Hexagonal CaRhAs from first principles

CaRhAs was derived from CaIrAs (P-6m2) by replacing Ir by Rh.

Our DFT code relaxed the cell in r2SCAN, with our DFT code's soft PAW datasets, plane waves to 500 eV, Gaussian smearing of 0.1 eV. A copy was also relaxed with PBEsol (our DFT code).

Computing times, on virtual CPUs of a shared AMD EPYC server
Method | k-points | One run
r2SCAN (our DFT code) | 11×11×9 | 32 s on 1 CPU
r2SCAN (VASP) | 11×11×9 | not given
PBEsol (our DFT code) | 11×11×9 | 23 s on 1 CPU
MS2 (VASP) | 11×11×9 | not given
rMS-RPBEl (VASP) | 11×11×9 | not given
HSE06 (our DFT code) | 9×9×7 | 64 s on 2 CPUs
RPA@r2SCAN (VASP) | n/a | not given
PBEsol+DMFT (w2dynamics) | 18×18×14 | not given
One run is the wall time to compute the 3-atom cell from scratch, at fixed geometry with those k-points, plus any analysis of its bands, orbitals and charges, which differs between methods. The RPA's time for a cell covers about twenty starts of its program, on the primitive cell and several k-meshes, which count as one run. DMFT's k-points and times are for primitive cells, which can have fewer atoms, and one run covers its bands and all the iterations of its loop.

The plasma energy is the unscreened one, from the bands' slopes on the Fermi surface, which was sampled on a fine grid of its own, and not on the k-mesh. It is not the plasmon's energy, which is shifted by transitions between bands. Among metals that have been measured, Drude fits to optical data mostly come within 10% of such values for simple and noble metals. They are up to about 40% lower for transition metals and their compounds, and lower still for strongly correlated ones. The mean over directions is a root mean square, and can be far from the value in any one direction: here the values in the basal plane and along c differ by a factor of up to 2.5. The product ρλ of resistivity and mean free path follows from the Fermi surface alone, which was sampled on a fine grid of its own, and not on the k-mesh. It assumes one mean free path λ for all electrons, and gives neither ρ nor λ by itself. The smaller it is, the less resistivity a thin film's or wire's surfaces add. As a guide to real films it is rough: among metals that have been measured, fits to resistivity against thickness match it for some, and are larger for most, at times tenfold. The mean over directions is a harmonic one, and can be far from the value in any one direction: here the values in the basal plane and along c differ by a factor of up to 3.3.

Formation energy (eV/atom): r2SCAN gives −0.932, PBEsol gives −0.806
Volume per atom (Å³): r2SCAN gives 20.94, PBEsol gives 20.41
Drude plasma energy (mean over directions), in eV: r2SCAN gives 5.68, PBEsol gives 5.56
Resistivity times mean free path, ρλ (mean over directions), in 10⁻¹⁶ Ω m²: r2SCAN gives 10.2, PBEsol gives 9.9

It has no band gap in r2SCAN. It has none in HSE06 either. Dynamical mean-field theory (PBEsol+DMFT in w2dynamics; U = 4.5 eV and J = 0.67 eV on Rh d; a static U of 2 eV on As p) describes the paramagnet at 600 K. Such results depend on U and J, and some true Mott insulators stay metals. The paramagnet is a Fermi liquid. It has a mass enhancement of 1.1 and no large unscreened d moment.

At 0 K, PBEsol finds an imaginary vibration in a supercell of 144 atoms, which may only come from too few k-points. The RPA's numerical error is about 5 meV per atom in a crystal with a clear gap and 15 in one without, or at times three times that, so it doesn't resolve smaller differences. In RPA@r2SCAN (VASP), at the r2SCAN geometry, this crystal's formation energy from the elements is −0.803 eV/atom.

The crystal is hexagonal (P-6m2). Its primitive cell in extended XYZ format, in Å:
3
Lattice="4.1322 0 0 -2.0661 3.5786 0 0 0 4.2492" pbc="T T T"
Ca 0 0 0
As 2.066 1.193 2.125
Rh 0 2.386 2.125